Relaxed structures: AgCu4Zn5

Films of AgCu4Zn5 with (110) faces were cut to different thicknesses. Each has the bulk's composition, and bare surfaces. The in-plane lattice was held at the bulk's, and all atoms relaxed.

AgCu4Zn5 (P4/mmm), relaxed in PBEsol:
{"group": "P4/mmm", "cell": {"a": 2.849, "c": 15.859}, "sites": [["Ag", "1a", 0, 0, 0], ["Cu", "2g", 0, 0, 0.2128], ["Cu", "2g", 0, 0, 0.404], ["Zn", "1d", 0.5, 0.5, 0.5], ["Zn", "2h", 0.5, 0.5, 0.1171], ["Zn", "2h", 0.5, 0.5, 0.3083]]}

AgCu4Zn5 (P4/mmm), relaxed in r2SCAN+D3(BJ)-ATM:
{"group": "P4/mmm", "cell": {"a": 2.852, "c": 15.857}, "sites": [["Ag", "1a", 0, 0, 0], ["Cu", "2g", 0, 0, 0.2137], ["Cu", "2g", 0, 0, 0.4043], ["Zn", "1d", 0.5, 0.5, 0.5], ["Zn", "2h", 0.5, 0.5, 0.1182], ["Zn", "2h", 0.5, 0.5, 0.309]]}

The (110) surface of AgCu4Zn5 (P4/mmm), 4.0 Å film, relaxed in r2SCAN:
20
Lattice="15.9134 0 0 0 4.0501 0 0 0 15.0144" pbc="T T F"
Zn 5.208 0 6.221
Zn 7.957 0 6.236
Zn 10.705 0 6.221
Ag 0 2.025 6.537
Zn 2.055 0 6.625
Zn 13.858 0 6.625
Cu 6.575 2.025 6.572
Cu 9.338 2.025 6.572
Cu 3.826 2.025 6.681
Cu 12.088 2.025 6.681
Cu 3.826 0 8.334
Cu 12.088 0 8.334
Cu 6.575 0 8.442
Cu 9.338 0 8.442
Zn 2.055 2.025 8.389
Zn 13.858 2.025 8.389
Ag 0 0 8.477
Zn 5.208 2.025 8.794
Zn 7.957 2.025 8.779
Zn 10.705 2.025 8.794

The (110) surface of AgCu4Zn5 (P4/mmm), 4.0 Å film, relaxed in PBEsol:
20
Lattice="15.8592 0 0 0 4.0288 0 0 0 15.0144" pbc="T T F"
Zn 5.182 0 6.224
Zn 7.93 0 6.227
Zn 10.677 0 6.224
Ag 0 2.014 6.544
Zn 2.018 0 6.614
Zn 13.841 0 6.614
Cu 6.554 2.014 6.584
Cu 9.305 2.014 6.584
Cu 3.793 2.014 6.691
Cu 12.067 2.014 6.691
Cu 3.793 0 8.323
Cu 12.067 0 8.323
Cu 6.554 0 8.43
Cu 9.305 0 8.43
Zn 2.018 2.014 8.401
Zn 13.841 2.014 8.401
Ag 0 0 8.47
Zn 5.182 2.014 8.79
Zn 7.93 2.014 8.788
Zn 10.677 2.014 8.79

The (110) surface of AgCu4Zn5 (P4/mmm), 4.0 Å film, relaxed in r2SCAN+D3(BJ)-ATM:
20
Lattice="15.8576 0 0 0 4.0336 0 0 0 15.0144" pbc="T T F"
Zn 5.182 0 6.227
Zn 7.929 0 6.231
Zn 10.676 0 6.227
Ag 0 2.017 6.529
Zn 2.036 0 6.617
Zn 13.821 0 6.617
Cu 6.552 2.017 6.574
Cu 9.306 2.017 6.574
Cu 3.794 2.017 6.677
Cu 12.064 2.017 6.677
Cu 3.794 0 8.338
Cu 12.064 0 8.338
Cu 6.552 0 8.44
Cu 9.306 0 8.44
Zn 2.036 2.017 8.397
Zn 13.821 2.017 8.397
Ag 0 0 8.485
Zn 5.182 2.017 8.788
Zn 7.929 2.017 8.783
Zn 10.676 2.017 8.788

The (110) surface of AgCu4Zn5 (P4/mmm), 6.0 Å film, relaxed in r2SCAN:
30
Lattice="15.9134 0 0 0 4.0501 0 0 0 17.0288" pbc="T T F"
Zn 7.957 0 6.323
Zn 5.036 0 6.413
Zn 10.877 0 6.413
Ag 0 2.025 6.5
Cu 6.511 2.025 6.504
Cu 9.402 2.025 6.504
Zn 1.98 0 6.568
Zn 13.934 0 6.568
Cu 3.525 2.025 6.655
Cu 12.389 2.025 6.655
Ag 0 0 8.514
Cu 3.569 0 8.514
Cu 6.546 0 8.514
Cu 9.367 0 8.514
Cu 12.345 0 8.514
Zn 1.88 2.025 8.514
Zn 5.095 2.025 8.514
Zn 7.957 2.025 8.514
Zn 10.818 2.025 8.514
Zn 14.033 2.025 8.514
Cu 3.525 2.025 10.374
Cu 12.389 2.025 10.374
Zn 1.98 0 10.461
Zn 13.934 0 10.461
Ag 0 2.025 10.528
Cu 6.511 2.025 10.525
Cu 9.402 2.025 10.525
Zn 5.036 0 10.616
Zn 10.877 0 10.616
Zn 7.957 0 10.705

The (110) surface of AgCu4Zn5 (P4/mmm), 6.0 Å film, relaxed in PBEsol:
30
Lattice="15.8592 0 0 0 4.0288 0 0 0 17.0288" pbc="T T F"
Zn 7.93 0 6.335
Zn 5 0 6.425
Zn 10.859 0 6.425
Ag 0 2.014 6.512
Cu 6.481 2.014 6.518
Cu 9.378 2.014 6.518
Zn 1.94 0 6.559
Zn 13.919 0 6.559
Cu 3.489 2.014 6.663
Cu 12.37 2.014 6.663
Ag 0 0 8.514
Cu 3.523 0 8.514
Cu 6.515 0 8.514
Cu 9.345 0 8.514
Cu 12.336 0 8.514
Zn 1.849 2.014 8.514
Zn 5.058 2.014 8.514
Zn 7.93 2.014 8.514
Zn 10.801 2.014 8.514
Zn 14.01 2.014 8.514
Cu 3.489 2.014 10.366
Cu 12.37 2.014 10.366
Zn 1.94 0 10.47
Zn 13.919 0 10.47
Ag 0 2.014 10.517
Cu 6.481 2.014 10.511
Cu 9.378 2.014 10.511
Zn 5 0 10.604
Zn 10.859 0 10.604
Zn 7.93 0 10.694

The (110) surface of AgCu4Zn5 (P4/mmm), 6.0 Å film, relaxed in r2SCAN+D3(BJ)-ATM:
30
Lattice="15.8576 0 0 0 4.0336 0 0 0 17.0288" pbc="T T F"
Zn 7.929 0 6.333
Zn 5.011 0 6.419
Zn 10.846 0 6.419
Ag 0 2.017 6.496
Cu 6.484 2.017 6.513
Cu 9.373 2.017 6.513
Zn 1.965 0 6.565
Zn 13.893 0 6.565
Cu 3.504 2.017 6.655
Cu 12.354 2.017 6.655
Ag 0 0 8.514
Cu 3.544 0 8.514
Cu 6.518 0 8.514
Cu 9.339 0 8.514
Cu 12.314 0 8.514
Zn 1.868 2.017 8.514
Zn 5.066 2.017 8.514
Zn 7.929 2.017 8.514
Zn 10.791 2.017 8.514
Zn 13.99 2.017 8.514
Cu 3.504 2.017 10.373
Cu 12.354 2.017 10.373
Zn 1.965 0 10.464
Zn 13.893 0 10.464
Ag 0 2.017 10.532
Cu 6.484 2.017 10.516
Cu 9.373 2.017 10.516
Zn 5.011 0 10.61
Zn 10.846 0 10.61
Zn 7.929 0 10.696

The (110) surface of AgCu4Zn5 (P4/mmm), 8.1 Å film, relaxed in r2SCAN:
40
Lattice="15.9134 0 0 0 4.0501 0 0 0 19.0433" pbc="T T F"
Zn 7.957 0 6.151
Zn 5.011 0 6.352
Zn 10.903 0 6.352
Ag 0 2.025 6.52
Cu 6.537 2.025 6.505
Cu 9.376 2.025 6.505
Zn 1.98 0 6.578
Zn 13.933 0 6.578
Cu 3.542 2.025 6.678
Cu 12.371 2.025 6.678
Cu 6.568 0 8.318
Cu 9.345 0 8.318
Ag 0 0 8.516
Cu 3.562 0 8.543
Cu 12.351 0 8.543
Zn 1.922 2.025 8.546
Zn 13.991 2.025 8.546
Zn 5.131 2.025 8.576
Zn 7.957 2.025 8.597
Zn 10.782 2.025 8.576
Zn 7.957 0 10.446
Zn 1.922 0 10.497
Zn 5.131 0 10.468
Zn 10.782 0 10.468
Zn 13.991 0 10.497
Ag 0 2.025 10.527
Cu 3.562 2.025 10.501
Cu 12.351 2.025 10.501
Cu 6.568 2.025 10.725
Cu 9.345 2.025 10.725
Cu 3.542 0 12.365
Cu 12.371 0 12.365
Ag 0 0 12.523
Cu 6.537 0 12.538
Cu 9.376 0 12.538
Zn 1.98 2.025 12.465
Zn 13.933 2.025 12.465
Zn 5.011 2.025 12.691
Zn 10.903 2.025 12.691
Zn 7.957 2.025 12.892

The (110) surface of AgCu4Zn5 (P4/mmm), 8.1 Å film, relaxed in PBEsol:
40
Lattice="15.8592 0 0 0 4.0288 0 0 0 19.0433" pbc="T T F"
Zn 7.93 0 6.145
Zn 4.983 0 6.354
Zn 10.876 0 6.354
Cu 6.512 2.014 6.521
Cu 9.347 2.014 6.521
Zn 1.948 0 6.586
Zn 13.911 0 6.586
Ag 0 2.014 6.552
Cu 3.52 2.014 6.696
Cu 12.34 2.014 6.696
Cu 6.547 0 8.302
Cu 9.313 0 8.302
Ag 0 0 8.528
Cu 3.542 0 8.539
Cu 12.317 0 8.539
Zn 1.901 2.014 8.553
Zn 5.113 2.014 8.589
Zn 7.93 2.014 8.612
Zn 10.746 2.014 8.589
Zn 13.959 2.014 8.553
Zn 7.93 0 10.432
Zn 1.901 0 10.49
Zn 5.113 0 10.454
Zn 10.746 0 10.454
Zn 13.959 0 10.49
Ag 0 2.014 10.515
Cu 3.542 2.014 10.504
Cu 12.317 2.014 10.504
Cu 6.547 2.014 10.741
Cu 9.313 2.014 10.741
Cu 3.52 0 12.347
Cu 12.34 0 12.347
Ag 0 0 12.491
Cu 6.512 0 12.523
Cu 9.347 0 12.523
Zn 1.948 2.014 12.457
Zn 13.911 2.014 12.457
Zn 4.983 2.014 12.689
Zn 10.876 2.014 12.689
Zn 7.93 2.014 12.899

The (110) surface of AgCu4Zn5 (P4/mmm), 8.1 Å film, relaxed in r2SCAN+D3(BJ)-ATM:
40
Lattice="15.8576 0 0 0 4.0336 0 0 0 19.0433" pbc="T T F"
Zn 7.929 0 6.181
Zn 4.99 0 6.365
Zn 10.867 0 6.365
Ag 0 2.017 6.517
Cu 6.507 2.017 6.517
Cu 9.351 2.017 6.517
Zn 1.966 0 6.576
Zn 13.892 0 6.576
Cu 3.521 2.017 6.68
Cu 12.336 2.017 6.68
Cu 6.536 0 8.342
Cu 9.321 0 8.342
Ag 0 0 8.518
Cu 3.538 0 8.545
Cu 12.32 0 8.545
Zn 1.908 2.017 8.547
Zn 13.95 2.017 8.547
Zn 5.099 2.017 8.576
Zn 7.929 2.017 8.592
Zn 10.758 2.017 8.576
Zn 1.908 0 10.496
Zn 5.099 0 10.467
Zn 7.929 0 10.452
Zn 10.758 0 10.467
Zn 13.95 0 10.496
Ag 0 2.017 10.525
Cu 3.538 2.017 10.498
Cu 12.32 2.017 10.498
Cu 6.536 2.017 10.701
Cu 9.321 2.017 10.701
Cu 3.521 0 12.364
Cu 12.336 0 12.364
Ag 0 0 12.526
Cu 6.507 0 12.527
Cu 9.351 0 12.527
Zn 1.966 2.017 12.467
Zn 13.892 2.017 12.467
Zn 4.99 2.017 12.678
Zn 10.867 2.017 12.678
Zn 7.929 2.017 12.863
